Mg4SnZnO6 (P-3m1)

This crystal was built from Mg4CdZnO6 (P-3m1; itself made from Mg2ZnO3 by substitution) by replacing Cd by Sn.

r2SCAN: meta-GGA DFT (VASP), gave the structure
HSE06: hybrid DFT (VASP), relaxed for itself
PBEsol: plane-wave DFT (VASP), relaxed for itself

Computing times, on virtual CPUs of a shared Intel Xeon server
Method | k-points | One run
r2SCAN (VASP) | 9×9×2 | 3.1 min on 2 CPUs
PBEsol (VASP) | 9×9×2 | 91 s on 1 CPU
HSE06 (VASP) | 5×5×1 | 6.7 min on 4 CPUs
One run is the wall time to compute the 12-atom cell from scratch, at fixed geometry with those k-points, plus any analysis of its bands, orbitals and charges, which differs between methods. Semilocal runs correct the energies, forces and stresses of HSE06 (VASP) for a coarse k-mesh, and a single run's time leaves them out.

A machine-learned potential finds that this structure, once disturbed, distorts and gains at least 83 meV per atom. Optical values are for the mean permittivity over polarisations, from direct transitions, broadened by 0.1 eV or more, and lack excitons, local fields and phonons. They have a k-mesh of their own (18×18×4), which can leave them a few per cent off. For HSE06 they come from its own bands, often on a coarser mesh. The onset of absorption is not the band gap. In tests on known crystals, it was typically 23% too low in PBEsol and 8% too low in r2SCAN, but 9% too high with the hybrid HSE06. The HSE06 k-mesh is coarse, which can put its gap about 0.05 eV off.

Property | Method and value
Band gap (eV) | r2SCAN gives 0.48, HSE06 gives 0.85, PBEsol gives 0.56
Formation energy (eV/atom) | r2SCAN gives −2.347, HSE06 gives −2.170, PBEsol gives −2.204
Volume per atom (Å³) | r2SCAN gives 10.32, HSE06 gives 10.35, PBEsol gives 10.37
Onset of strong absorption (10 per μm), in eV | r2SCAN gives 1.02, HSE06 gives 1.44, PBEsol gives 1.08

In r2SCAN the gap is indirect; the valence edge is mainly Sn s and O p; the conduction edge is mainly O p and Sn p.

At 0 K, PBEsol finds it unstable, with imaginary vibration at the zone centre (down to 63i cm⁻¹).

The crystal is trigonal (P-3m1). Its primitive cell in fractional coordinates:
a, b, c = 3.038, 3.038, 15.49 Å; α, β, γ = 90°, 90°, 120°
O 0.3333 0.6667 0.0805
O 0.6667 0.3333 0.3852
O 0 0 0.2337
O 0.3333 0.6667 0.6148
O 0.6667 0.3333 0.9195
O 0 0 0.7663
Mg 0.3333 0.6667 0.3115
Mg 0.6667 0.3333 0.1562
Mg 0.3333 0.6667 0.8438
Mg 0.6667 0.3333 0.6885
Zn 0 0 0
Sn 0 0 0.5